Crystal record: ZrPt2Se4Te2 (Cm)

The starting structure is that of PtSe2 (P-3m1), with 1/3 of the Pt replaced by Zr and 1/3 of the Se replaced by Te in one ordered arrangement.

Method
Our DFT code relaxed the cell in r2SCAN+D3(BJ), with our DFT code's soft PAW datasets, plane waves to 500 eV, Gaussian smearing of 0.1 eV. That geometry also served for the hybrid HSE06+D3(BJ) (our DFT code) and r2SCAN+rVV10+SOC (our DFT code). A copy was also relaxed with rVV10 (our DFT code).

Computing times, on virtual CPUs of a shared AMD EPYC server
Method | k-points | One run
r2SCAN+D3(BJ) (our DFT code) | 8×5×8 | 2.5 min on 2 CPUs
r2SCAN+D3(BJ) (VASP) | 8×5×8 | not given
rVV10 (our DFT code) | 8×5×8 | 2.9 min on 1 CPU
r2SCAN+rVV10+SOC (our DFT code) | 8×5×8 | 2.2 min on 6 CPUs
HLE17 (VASP) | 8×5×8 | not given
HSE06+D3(BJ) (our DFT code) | 8×5×8 | 1.8 min on 12 CPUs
One run is the wall time to compute the 9-atom cell from scratch, at fixed geometry with those k-points, plus any analysis of its bands, orbitals and charges, which differs between methods.

The density of states is a broadened average over interpolated bands, and can be 20% or more from the value at the Fermi level itself.

Structure
The crystal is monoclinic (Cm). Its primitive cell in POSCAR format:
ZrPt2Se4Te2
1.0
0 3.8106 0
0.0417 0 6.0334
9.5409 -1.9053 0.0727
Se Zr Te Pt
4 1 2 2
Direct
0.4478 0.2086 0.8956
0.5502 0.7525 0.1004
0.7839 0.2157 0.5678
0.1072 0.3095 0.2145
0.6503 0.0392 0.3006
0.896 0.7482 0.7921
0.2206 0.7383 0.4412
0.0077 0.0043 0.0154
0.3362 0.9836 0.6725

Properties
Method | Band gap (eV) | Formation energy (eV/atom) | Volume per atom (Å³) | Density of states at E_F (states/eV per atom)
r2SCAN+D3(BJ) | 0.08 | −0.714 | 24.37 | n/a
HSE06+D3(BJ) | 0.40 | n/a | n/a | n/a
rVV10 | 0.00 | −0.579 | 25.18 | 0.25
r2SCAN+rVV10+SOC | 0.00 | n/a | n/a | 0.16